Computed properties of PbCdBr2I2 (C2/m)

The starting structure is a calculated one, made by putting other elements into a structure from the Materials Project or the Crystallography Open Database and relaxing it with the learned potential PET-OMat.

VASP relaxed the cell in HSE06+D3, with PBE PAW potentials (Br, Cd, I_GW, Pb_d), a 450 eV cutoff, Gaussian smearing of 0.02 eV, 25% exact exchange screened at 0.2 1/Å, and energies, forces and stresses corrected to twice the k-points along each axis by r2SCAN's change. That geometry also served for G0W0@HSE06 (VASP).

Computing times, on virtual CPUs of a shared AMD EPYC server
Method | k-points | One run
HSE06+D3 (VASP) | 3×2×3 | not given
r2SCAN+D3(BJ) (our DFT code) | 6×4×6 | 55 s on 1 CPU
r2SCAN+rVV10 (VASP) | 6×4×6 | not given
HISS (our DFT code) | 3×2×3 | 52 s on 1 CPU
G0W0@HSE06 (VASP) | 3×2×3 | not given
evGW0@r2SCAN (VASP) | 3×2×3 | not given
G0W0+BSE (VASP) | 6×4×6 | not given
One run is the wall time to compute the 6-atom cell from scratch, at fixed geometry with those k-points, plus any analysis of its bands, orbitals and charges, which differs between methods. Semilocal runs correct the energies, forces and stresses of HSE06+D3 (VASP) for a coarse k-mesh, and a single run's time leaves them out. The time of a method with +BSE in its name includes its semilocal bands and screening, but not the run whose gap it borrows.

The G0W0@HSE06 gap is rough, as its basis and k-mesh aren't fully converged. Spin-orbit coupling is left out of the properties listed below, though the crystal holds I and Pb. HSE06+D3 (VASP): In tests on layered crystals, this functional mostly had a layer's own lattice within 1%, but put the layers 2 to 3% too far apart. The HSE06+D3 k-mesh is coarse, which can put its gap about 0.1 eV off.

The crystal is monoclinic (C2/m). Its primitive cell in POSCAR format:
PbCdBr2I2
1.0
4.3306 0 0
0 7.6139 0.0154
-2.1653 -3.7103 6.7578
Br Cd I Pb
2 1 2 1
Direct
0.3841 0.6988 0.7682
0.6159 0.3012 0.2318
0.5 0.5 0
0.1305 0.7706 0.2609
0.8695 0.2294 0.7391
0 0 0

Property | HSE06+D3 | G0W0@HSE06
Band gap (eV) | 3.39 | 4.23
Volume per atom (Å³) | 37.18 | n/a

In HSE06+D3 the gap is indirect. The self-consistent evGW0@r2SCAN in the program VASP gives a band gap of 4.17 eV. LDA in the program VASP disagrees on the volume per atom, giving 33.32 Å³. Local-orbital LDA in the program CP2K disagrees on the volume per atom, giving 33.43 Å³. Excitons were added by the Bethe-Salpeter equation (G0W0+BSE, in VASP), on r2SCAN bands moved rigidly to the gap of G0W0@HSE06. In tests, such excitons' binding energies lay 10 to 90% above those of published calculations. The ions are held still. In a polar crystal their screening weakens the real binding, at times severalfold if it is well under 1 eV. The equation's k-mesh and limited bands can put its refractive index 5% off, or 10% near the absorption edge. Too narrow a borrowed gap puts the excitons too low by as much, and an index too high. In G0W0+BSE, the lowest direct exciton's binding energy is 0.70 eV, the lowest bright exciton's energy is 4.16 eV and the mean refractive index at 589 nm is 2.27. The binding energy counts from the smallest direct gap, and that exciton is dark or weak.

At 0 K, HSE06+D3 finds no imaginary vibration at the zone centre, though the machine-learned potential PET-OMat-S+D3(BJ) finds a vibration that is very soft or unstable.